Relaxed structures: NbNi5

The amount of Au in NbNi5 was varied, by putting it in place of one Ni atom (16-fold site) in cells of 24 and 6 atoms. In each cell the atoms and the lattice relaxed.

NbNi5 (F-43m), relaxed in LDA (Quantum ESPRESSO):
{"group": "F-43m", "cell": {"a": 6.444}, "sites": [["Nb", "4a", 0, 0, 0], ["Ni", "4d", 0.25, 0.25, 0.75], ["Ni", "16e", 0.1244, 0.1244, 0.3756]]}

Au substituting for Ni (16-fold site) in NbNi5 (F-43m), 5% Au, relaxed in r2SCAN (our DFT code):
{"group": "P-43m", "cell": {"a": 6.569}, "sites": [["Au", "1a", 0, 0, 0], ["Nb", "4e", 0.2558, 0.2558, 0.7442], ["Ni", "3c", 0, 0.5, 0.5], ["Ni", "4e", 0.3748, 0.3748, 0.3748], ["Ni", "12i", 0.1272, 0.1272, 0.3777]]}

Au substituting for Ni (16-fold site) in NbNi5 (F-43m), 5% Au, relaxed in PBEsol (our DFT code):
{"group": "P-43m", "cell": {"a": 6.548}, "sites": [["Au", "1a", 0, 0, 0], ["Nb", "4e", 0.2554, 0.2554, 0.7446], ["Ni", "3c", 0, 0.5, 0.5], ["Ni", "4e", 0.3748, 0.3748, 0.3748], ["Ni", "12i", 0.1271, 0.1271, 0.3776]]}

Au substituting for Ni (16-fold site) in NbNi5 (F-43m), 5% Au, relaxed in HSE06 (our DFT code):
{"group": "P-43m", "cell": {"a": 6.557}, "sites": [["Au", "1a", 0, 0, 0], ["Nb", "4e", 0.2567, 0.2567, 0.7433], ["Ni", "3c", 0, 0.5, 0.5], ["Ni", "4e", 0.3748, 0.3748, 0.3748], ["Ni", "12i", 0.1268, 0.1268, 0.3776]]}

Au substituting for Ni (16-fold site) in NbNi5 (F-43m), 20% Au, relaxed in r2SCAN (our DFT code):
{"group": "F-43m", "cell": {"a": 6.682}, "sites": [["Au", "4d", 0.25, 0.25, 0.75], ["Nb", "4a", 0, 0, 0], ["Ni", "16e", 0.1251, 0.1251, 0.3749]]}

Au substituting for Ni (16-fold site) in NbNi5 (F-43m), 20% Au, relaxed in PBEsol (our DFT code):
{"group": "F-43m", "cell": {"a": 6.655}, "sites": [["Au", "4d", 0.25, 0.25, 0.75], ["Nb", "4a", 0, 0, 0], ["Ni", "16e", 0.1251, 0.1251, 0.3749]]}

Au substituting for Ni (16-fold site) in NbNi5 (F-43m), 20% Au, relaxed in LDA (Quantum ESPRESSO):
{"group": "F-43m", "cell": {"a": 6.592}, "sites": [["Au", "4d", 0.25, 0.25, 0.75], ["Nb", "4a", 0, 0, 0], ["Ni", "16e", 0.1251, 0.1251, 0.3749]]}

Au substituting for Ni (16-fold site) in NbNi5 (F-43m), 20% Au, relaxed in HSE06 (our DFT code):
{"group": "F-43m", "cell": {"a": 6.67}, "sites": [["Au", "4d", 0.25, 0.25, 0.75], ["Nb", "4a", 0, 0, 0], ["Ni", "16e", 0.1253, 0.1253, 0.3747]]}
